Monoclinic TiSi4C4Sn from first principles

TiSi4C4Sn was modelled from GeSi4C4Sn (Cm; itself made from SiC by substitution) by replacing Ge by Ti.

VASP relaxed the cell in r2SCAN, with PBE PAW potentials (C, Si, Ti_sv, Sn_d), a 520 eV cutoff, Gaussian smearing of 0.1 eV. A copy was also relaxed with PBEsol (GPAW) and the machine-learned potential PET-MAD-S 1.6.

Computing times, on virtual CPUs of a shared Intel Xeon server
Method | k-points | One run
r2SCAN (VASP) | 10×10×10 | not given
r2SCAN (GPAW) | 10×10×10 | 38 min on 8 CPUs
PBEsol (GPAW) | 10×10×10 | 8.2 min on 8 CPUs
PET-MAD-S 1.6 | n/a | under 1 s on 1 CPU
One run is the wall time to compute the 10-atom cell from scratch, at fixed geometry with those k-points, plus any analysis of its bands, orbitals and charges, which differs between methods.

The cell's proportions changed by 29% as it relaxed. The formation energy's elemental references include diamond-cubic C. The density of states is a broadened average over interpolated bands, and can be 20% or more from the value at the Fermi level itself. A review of the runs doubts the density of states from r2SCAN (VASP), as the average over energy may be far from the value at the Fermi level itself, and can even change the other way.

Monoclinic, Cm (No. 8), with a = 10.415 Å, b = 3.141 Å, c = 8.781 Å, β = 106.9°
C 2a (0.9442, 0, 0.942), 2a (0.4206, 0, 0.643), 2a (0.1809, 0, 0.784), 2a (0.6211, 0, 0.462)
Si 2a (0.0486, 0, 0.350), 2a (0.3700, 0, 0.827), 2a (0.1312, 0, 0.984), 2a (0.6036, 0, 0.673)
Ti 2a (0.8435, 0, 0.106)
Sn 2a (0.8364, 0, 0.479)

At 0 K, PET-MAD-S 1.6 finds it unstable, with imaginary vibration in a supercell of 80 atoms (down to 55i cm⁻¹). In r2SCAN it is unstable against its elements.

Method | Formation energy (eV/atom) | Volume per atom (Å³) | Bulk modulus (GPa) | Density of states at E_F (states/eV per atom)
r2SCAN | 0.147 | 13.74 | n/a | 0.16
PBEsol | 0.208 | 13.35 | n/a | 0.32
PET-MAD-S 1.6 | 0.182 | 13.58 | 104 | n/a

It has no band gap in r2SCAN, and the states at the Fermi level are mainly Ti d.